Relaxed structures: GeO2

Shear strain was applied to GeO2 between [110] and [001]. The strain is the decrease of the right angle between them, in hundredths of a radian. Only the atoms relaxed in the strained cells.

GeO2 (P42/mnm), +1.5% shear strain between [110] and [001], relaxed in PBE (Quantum ESPRESSO):
{"group": "C2/m", "cell": {"a": 6.349, "b": 6.349, "c": 2.906, "beta": 90.86}, "sites": [["Ge", "2a", 0, 0, 0], ["Ge", "2d", 0, 0.5, 0.5], ["O", "4h", 0, 0.1929, 0.5], ["O", "4i", 0.1929, 0.5, 0.0013]]}

GeO2 (P42/mnm), +3% shear strain between [110] and [001], relaxed in PBE (Quantum ESPRESSO):
{"group": "C2/m", "cell": {"a": 6.35, "b": 6.349, "c": 2.906, "beta": 91.72}, "sites": [["Ge", "2a", 0, 0, 0], ["Ge", "2d", 0, 0.5, 0.5], ["O", "4h", 0, 0.1929, 0.5], ["O", "4i", 0.1929, 0.5, 0.0026]]}

GeO2 (P42/mnm), +4.5% shear strain between [110] and [001], relaxed in PBE (Quantum ESPRESSO):
{"group": "C2/m", "cell": {"a": 6.35, "b": 6.349, "c": 2.907, "beta": 92.58}, "sites": [["Ge", "2a", 0, 0, 0], ["Ge", "2d", 0, 0.5, 0.5], ["O", "4h", 0, 0.1929, 0.5], ["O", "4i", 0.193, 0.5, 0.0039]]}
